Orthorhombic SnTe5 from first principles

This crystal was derived from HfTe5 (Cmcm) by replacing Hf by Sn.

PBE+D3(BJ): plane-wave DFT, gave the structure

Computing times, on virtual CPUs of a shared Intel Xeon (Granite Rapids) server
Method | k-points | One run
PBE+D3(BJ) | 8×8×3 | 3.5 min on 2 CPUs
HSE06 | 5×5×1 | 4.6 min on 4 CPUs
One run is the wall time to compute the 12-atom cell from scratch, at fixed geometry with those k-points, plus any analysis of its bands, orbitals and charges, which differs between methods.

A machine-learned potential finds that this structure, once disturbed, distorts and gains at least 50 meV per atom. The density of states is a broadened average over interpolated bands, and can be 20% or more from the value at the Fermi level itself. PBE+D3(BJ): This metal's phonons change too much with the k-mesh or smearing to give.

{"space_group": "Cmcm (No. 63)", "abc_angstrom": [4.194, 15.082, 12.09], "angles": [90, 90, 90], "sites": [["Te", "8f", 0, 0.1927, 0.0745], ["Te", "4c", 0, 0.6397, 0.25], ["Te", "8f", 0, 0.0592, 0.6137], ["Sn", "4c", 0, 0.344, 0.25]]}

Property | PBE+D3(BJ)
Formation energy (eV/atom) | 0.052
Volume per atom (Å³) | 31.86
Density of states within 0.4 eV of E_F (states/eV per atom) | 0.54

It has no band gap in PBE+D3(BJ), and the states at the Fermi level are mainly Te p. With 11×11×4 k-points in place of 8×8×3, PBE+D3(BJ) gives a density of states within 0.4 eV of E_F of 0.59 states/eV per atom.

At 0 K, PBE+D3(BJ) finds a vibration that is very soft or unstable. In PBE+D3(BJ) it is unstable against its elements.